Relaxed structures: AuInSTe

In AuInSTe, every In atom was replaced by Al, Sc or Ga. Each began in the structure of AuInSTe, and the atoms and the lattice relaxed within its symmetry.

AuInSTe (R3m), unstable to distortion according to a learned potential, relaxed in PBE (GPAW) (doubtful):
{"group": "R3m", "cell": {"a": 4.345, "c": 21.689}, "sites": [["Au", "3a", 0, 0, 0.4737], ["In", "3a", 0, 0, 0.0198], ["S", "3a", 0, 0, 0.1333], ["Te", "3a", 0, 0, 0.6232]]}

AuAlSTe (R3m), unstable to distortion according to a learned potential, relaxed in PBE (GPAW) (doubtful):
{"group": "R3m", "cell": {"a": 4.25, "c": 20.809}, "sites": [["Al", "3a", 0, 0, 0.0217], ["Au", "3a", 0, 0, 0.4685], ["S", "3a", 0, 0, 0.1287], ["Te", "3a", 0, 0, 0.6311]]}

AuScSTe (R3m), unstable to distortion according to a learned potential, relaxed in PBE (GPAW):
{"group": "R3m", "cell": {"a": 4.313, "c": 20.776}, "sites": [["Au", "3a", 0, 0, 0.463], ["S", "3a", 0, 0, 0.1389], ["Sc", "3a", 0, 0, 0.0237], ["Te", "3a", 0, 0, 0.6244]]}

AuGaSTe (R3m), relaxed in PBE (GPAW) (doubtful):
{"group": "R3m", "cell": {"a": 4.256, "c": 20.641}, "sites": [["Au", "3a", 0, 0, 0.5239], ["Ga", "3a", 0, 0, 0.982], ["S", "3a", 0, 0, 0.8712], ["Te", "3a", 0, 0, 0.3729]]}

AuGaSTe (R3m), held on the lattice of AuInSTe, relaxed in PBE (GPAW) (doubtful):
{"group": "R3m", "cell": {"a": 4.345, "c": 21.687}, "sites": [["Au", "3a", 0, 0, 0.4678], ["Ga", "3a", 0, 0, 0.021], ["S", "3a", 0, 0, 0.127], ["Te", "3a", 0, 0, 0.6342]]}
